Relaxed structures: KMoPO5Cl

Films of KMoPO5Cl with (100) faces were cut to different thicknesses. Each has the bulk's composition, and bare surfaces. The in-plane lattice was held at the bulk's, and all atoms relaxed.

KMoPO5Cl (P4/nmm), spin-polarized, relaxed in HSE06:
{"group": "P4/nmm", "origin": 2, "cell": {"a": 6.45, "c": 7.437}, "sites": [["Cl", "2c", 0.25, 0.25, 0.9427], ["K", "2a", 0.25, 0.75, 0], ["Mo", "2c", 0.25, 0.25, 0.5908], ["O", "2c", 0.25, 0.25, 0.37], ["O", "8i", 0.0615, 0.75, 0.3744], ["P", "2b", 0.25, 0.75, 0.5]]}

KMoPO5Cl (P4/nmm), spin-polarized, relaxed in r2SCAN+rVV10:
{"group": "P4/nmm", "origin": 2, "cell": {"a": 6.439, "c": 7.245}, "sites": [["Cl", "2c", 0.25, 0.25, 0.9528], ["K", "2a", 0.25, 0.75, 0], ["Mo", "2c", 0.25, 0.25, 0.5951], ["O", "2c", 0.25, 0.25, 0.3661], ["O", "8i", 0.0623, 0.75, 0.3694], ["P", "2b", 0.25, 0.75, 0.5]]}

The (100) surface of KMoPO5Cl (P4/nmm), 6.4 Å film, spin-polarized, relaxed in HSE06:
18
Lattice="6.4528 0 0 0 7.4332 0 0 0 18.6567" pbc="T T F"
O 3.226 3.074 6.074
Mo 3.226 2.727 7.681
K 0 7.256 7.673
Cl 3.226 0.33 7.765
O 1.215 2.588 7.913
O 5.237 2.588 7.913
P 0 3.257 8.578
O 3.226 4.52 8.554
O 0 4.772 8.581
O 3.226 2.662 10.075
O 0 2.913 10.102
P 3.226 4.176 10.079
O 2.011 4.845 10.744
O 4.442 4.845 10.744
Cl 0 7.103 10.892
K 3.226 0.177 10.984
Mo 0 4.706 10.976
O 0 4.36 12.582

The (100) surface of KMoPO5Cl (P4/nmm), 6.4 Å film, spin-polarized, relaxed in PBEsol:
18
Lattice="6.4486 0 0 0 7.3138 0 0 0 18.6567" pbc="T T F"
O 3.224 2.939 6.059
Mo 3.224 2.628 7.695
K 0 7.164 7.664
Cl 3.224 0.253 7.839
O 1.215 2.499 7.928
O 5.233 2.499 7.928
O 3.224 4.45 8.523
P 0 3.193 8.594
O 0 4.719 8.575
O 3.224 2.595 10.082
O 0 2.864 10.134
P 3.224 4.12 10.063
O 2.009 4.815 10.729
O 4.44 4.815 10.729
Cl 0 7.06 10.817
K 3.224 0.15 10.993
Mo 0 4.686 10.961
O 0 4.375 12.598

The (100) surface of KMoPO5Cl (P4/nmm), 6.4 Å film, spin-polarized, relaxed in r2SCAN:
18
Lattice="6.4575 0 0 0 7.3405 0 0 0 18.6567" pbc="T T F"
O 3.229 2.943 6.062
K 0 7.182 7.638
Mo 3.229 2.636 7.692
Cl 3.229 0.241 7.845
O 1.213 2.505 7.936
O 5.245 2.505 7.936
O 3.229 4.453 8.532
P 0 3.199 8.589
O 0 4.714 8.55
O 3.229 2.626 10.107
O 0 2.887 10.124
P 3.229 4.142 10.068
O 2.016 4.836 10.721
O 4.442 4.836 10.721
Cl 0 7.099 10.812
K 3.229 0.159 11.019
Mo 0 4.704 10.965
O 0 4.398 12.595

The (100) surface of KMoPO5Cl (P4/nmm), 6.4 Å film, spin-polarized, relaxed in r2SCAN+rVV10:
18
Lattice="6.4407 0 0 0 7.2498 0 0 0 18.6567" pbc="T T F"
O 3.22 2.851 6.07
K 0 7.088 7.61
Mo 3.22 2.567 7.705
Cl 3.22 0.182 7.895
O 1.21 2.44 7.955
O 5.231 2.44 7.955
O 3.22 4.398 8.516
O 0 4.656 8.545
P 0 3.142 8.603
O 3.22 2.593 10.112
O 0 2.852 10.141
P 3.22 4.108 10.053
O 2.011 4.81 10.702
O 4.43 4.81 10.702
Cl 0 7.068 10.762
K 3.22 0.162 11.047
Mo 0 4.682 10.951
O 0 4.398 12.587

The (100) surface of KMoPO5Cl (P4/nmm), 9.7 Å film, spin-polarized, relaxed in HSE06:
27
Lattice="6.4528 0 0 0 7.4332 0 0 0 21.8809" pbc="T T F"
O 0 4.554 6.495
Cl 3.226 0.929 6.569
O 3.226 4.375 6.906
K 0 7.115 7.18
Mo 3.226 2.962 7.729
P 0 3.714 7.713
O 1.229 2.75 7.84
O 5.224 2.75 7.84
O 0 4.663 8.959
O 3.226 2.885 9.72
K 3.226 0.001 10.94
O 0 2.785 10.94
P 3.226 3.826 10.94
Mo 0 4.426 10.94
O 2.018 4.749 10.94
O 4.435 4.749 10.94
Cl 0 7.07 10.94
O 3.226 2.885 12.161
O 0 4.663 12.922
O 1.229 2.75 14.041
O 5.224 2.75 14.041
Mo 3.226 2.962 14.152
P 0 3.714 14.168
K 0 7.115 14.701
O 3.226 4.375 14.974
Cl 3.226 0.929 15.312
O 0 4.554 15.386

The (100) surface of KMoPO5Cl (P4/nmm), 9.7 Å film, spin-polarized, relaxed in PBEsol:
27
Lattice="6.4486 0 0 0 7.3138 0 0 0 21.8809" pbc="T T F"
O 0 4.498 6.476
Cl 3.224 0.841 6.611
O 3.224 4.288 6.855
K 0 7.038 7.249
Mo 3.224 2.881 7.73
P 0 3.658 7.706
O 1.228 2.674 7.838
O 5.22 2.674 7.838
O 0 4.622 8.954
O 3.224 2.823 9.72
K 3.224 0.029 10.94
O 0 2.735 10.94
P 3.224 3.784 10.94
Mo 0 4.4 10.94
O 2.015 4.723 10.94
O 4.433 4.723 10.94
Cl 0 6.997 10.94
O 3.224 2.823 12.16
O 0 4.622 12.927
O 1.228 2.674 14.043
O 5.22 2.674 14.043
Mo 3.224 2.881 14.151
P 0 3.658 14.175
K 0 7.038 14.632
O 3.224 4.288 15.026
Cl 3.224 0.841 15.27
O 0 4.498 15.405

The (100) surface of KMoPO5Cl (P4/nmm), 9.7 Å film, spin-polarized, relaxed in r2SCAN:
27
Lattice="6.4575 0 0 0 7.3405 0 0 0 21.8809" pbc="T T F"
O 0 4.499 6.483
Cl 3.229 0.801 6.672
O 3.229 4.296 6.851
K 0 7.079 7.287
Mo 3.229 2.898 7.73
P 0 3.668 7.709
O 1.224 2.694 7.847
O 5.234 2.694 7.847
O 0 4.632 8.949
O 3.229 2.853 9.725
K 3.229 0.053 10.94
O 0 2.747 10.94
P 3.229 3.806 10.94
Mo 0 4.404 10.94
O 2.022 4.735 10.94
O 4.435 4.735 10.94
Cl 0 7.037 10.94
O 3.229 2.853 12.156
O 0 4.632 12.932
O 1.224 2.694 14.034
O 5.234 2.694 14.034
Mo 3.229 2.898 14.151
P 0 3.668 14.172
K 0 7.079 14.594
O 3.229 4.296 15.029
Cl 3.229 0.801 15.209
O 0 4.499 15.398

The (100) surface of KMoPO5Cl (P4/nmm), 9.7 Å film, spin-polarized, relaxed in r2SCAN+rVV10:
27
Lattice="6.4407 0 0 0 7.2498 0 0 0 21.8809" pbc="T T F"
O 0 4.435 6.487
Cl 3.22 0.687 6.799
O 3.22 4.204 6.815
K 0 7.023 7.37
Mo 3.22 2.838 7.741
P 0 3.617 7.72
O 1.219 2.638 7.871
O 5.222 2.638 7.871
O 0 4.596 8.949
O 3.22 2.843 9.73
K 3.22 0.108 10.94
O 0 2.723 10.94
P 3.22 3.8 10.94
Mo 0 4.381 10.94
O 2.015 4.728 10.94
O 4.426 4.728 10.94
Cl 0 7.001 10.94
O 3.22 2.843 12.15
O 0 4.596 12.932
O 1.219 2.638 14.01
O 5.222 2.638 14.01
Mo 3.22 2.838 14.14
P 0 3.617 14.161
K 0 7.023 14.511
Cl 3.22 0.687 15.082
O 3.22 4.204 15.066
O 0 4.435 15.394

The (100) surface of KMoPO5Cl (P4/nmm), 12.9 Å film, spin-polarized, relaxed in HSE06:
36
Lattice="6.4528 0 0 0 7.4332 0 0 0 25.105" pbc="T T F"
Cl 3.226 0.497 6.548
O 0 4.26 6.617
O 3.226 3.917 6.767
K 0 6.868 7.192
Mo 3.226 2.554 7.668
P 0 3.288 7.729
O 1.225 2.323 7.773
O 5.228 2.323 7.773
O 0 4.093 9.076
O 3.226 2.637 9.638
Cl 0 6.825 10.69
P 3.226 3.529 10.9
O 2.012 4.466 10.904
O 4.44 4.466 10.904
Mo 0 4.204 10.991
K 3.226 7.043 11.375
O 0 2.628 11.481
O 3.226 2.582 12.098
O 0 4.851 13.007
O 3.226 4.805 13.624
K 0 0.39 13.73
Mo 3.226 3.23 14.114
O 1.214 2.968 14.201
O 5.239 2.968 14.201
P 0 3.904 14.205
Cl 3.226 0.609 14.415
O 0 4.796 15.467
O 3.226 3.34 16.029
O 2.002 5.111 17.332
O 4.451 5.111 17.332
P 3.226 4.145 17.376
Mo 0 4.879 17.437
K 3.226 0.565 17.913
O 0 3.516 18.338
O 3.226 3.173 18.488
Cl 0 6.936 18.557

The (100) surface of KMoPO5Cl (P4/nmm), 12.9 Å film, spin-polarized, relaxed in PBEsol:
36
Lattice="6.4486 0 0 0 7.3138 0 0 0 25.105" pbc="T T F"
Cl 3.224 0.324 6.585
O 0 4.135 6.623
O 3.224 3.74 6.714
K 0 6.722 7.254
Mo 3.224 2.385 7.667
P 0 3.139 7.727
O 1.224 2.155 7.76
O 5.225 2.155 7.76
O 0 3.926 9.095
O 3.224 2.506 9.634
Cl 0 6.698 10.661
P 3.224 3.421 10.895
O 2.009 4.374 10.892
O 4.44 4.374 10.892
Mo 0 4.13 10.999
K 3.224 6.861 11.449
O 0 2.559 11.591
O 3.224 2.47 12.103
O 0 4.844 13.002
O 3.224 4.755 13.514
K 0 0.453 13.656
Mo 3.224 3.184 14.106
O 1.216 2.94 14.213
O 5.233 2.94 14.213
P 0 3.892 14.21
Cl 3.224 0.616 14.444
O 0 4.808 15.471
O 3.224 3.388 16.01
O 2 5.159 17.345
O 4.448 5.159 17.345
P 3.224 4.174 17.378
Mo 0 4.928 17.438
K 3.224 0.592 17.851
O 0 3.574 18.391
O 3.224 3.179 18.483
Cl 0 6.99 18.52

The (100) surface of KMoPO5Cl (P4/nmm), 12.9 Å film, spin-polarized, relaxed in r2SCAN:
36
Lattice="6.4575 0 0 0 7.3405 0 0 0 25.105" pbc="T T F"
O 0 4.035 6.595
Cl 3.229 0.228 6.676
O 3.229 3.681 6.728
K 0 6.651 7.279
Mo 3.229 2.344 7.694
P 0 3.091 7.732
O 1.221 2.119 7.806
O 5.237 2.119 7.806
O 0 3.939 9.06
O 3.229 2.489 9.667
Cl 0 6.723 10.633
P 3.229 3.426 10.901
O 2.017 4.369 10.88
O 4.441 4.369 10.88
Mo 0 4.116 10.977
K 3.229 6.917 11.408
O 0 2.549 11.552
O 3.229 2.505 12.122
O 0 4.835 12.983
O 3.229 4.792 13.553
K 0 0.423 13.697
Mo 3.229 3.224 14.128
O 1.212 2.971 14.225
O 5.245 2.971 14.225
P 0 3.915 14.204
Cl 3.229 0.617 14.472
O 0 4.851 15.438
O 3.229 3.402 16.045
O 2.008 5.222 17.299
O 4.449 5.222 17.299
P 3.229 4.25 17.373
Mo 0 4.996 17.411
K 3.229 0.69 17.826
O 0 3.659 18.377
Cl 0 7.112 18.429
O 3.229 3.306 18.51

The (100) surface of KMoPO5Cl (P4/nmm), 12.9 Å film, spin-polarized, relaxed in r2SCAN+rVV10:
36
Lattice="6.4407 0 0 0 7.2498 0 0 0 25.105" pbc="T T F"
O 0 3.823 6.589
O 3.22 3.475 6.731
Cl 3.22 0.009 6.832
K 0 6.431 7.343
Mo 3.22 2.173 7.744
P 0 2.924 7.761
O 1.217 1.953 7.874
O 5.223 1.953 7.874
O 0 3.828 9.054
O 3.22 2.381 9.708
Cl 0 6.636 10.609
P 3.22 3.354 10.911
O 2.011 4.298 10.867
O 4.43 4.298 10.867
Mo 0 4.041 10.969
K 3.22 6.847 11.396
O 0 2.483 11.577
O 3.22 2.458 12.15
O 0 4.792 12.955
O 3.22 4.766 13.528
K 0 0.403 13.709
Mo 3.22 3.209 14.136
O 1.209 2.952 14.238
O 5.231 2.952 14.238
P 0 3.896 14.194
Cl 3.22 0.614 14.496
O 0 4.869 15.397
O 3.22 3.422 16.051
O 2.003 5.297 17.232
O 4.438 5.297 17.232
P 3.22 4.325 17.344
Mo 0 5.077 17.361
K 3.22 0.819 17.762
Cl 0 7.241 18.273
O 0 3.774 18.374
O 3.22 3.426 18.516
